Relaxed structures: CdSb

Films of CdSb were cut with (001) or (010) faces. Each has the bulk's composition, and bare surfaces. The in-plane lattice was held at the bulk's, and all atoms relaxed.

The (010) surface of CdSb (Pbca), 8.4 Å film, relaxed in PBE:
16
Lattice="6.6008 0 0 0 8.7217 0 0 0 19.2496" pbc="T T F"
Sb 1.017 5.3 6.6
Sb 4.317 7.783 6.6
Cd 6.19 1.061 7.316
Cd 2.89 3.299 7.316
Sb 2.463 0.648 8.116
Sb 5.763 3.712 8.116
Cd 3.532 5.913 8.612
Cd 0.231 7.17 8.612
Cd 3.532 1.552 10.637
Cd 0.231 2.809 10.637
Sb 2.463 5.009 11.133
Sb 5.763 8.073 11.133
Cd 6.19 5.422 11.934
Cd 2.89 7.66 11.934
Sb 1.017 0.939 12.65
Sb 4.317 3.422 12.65
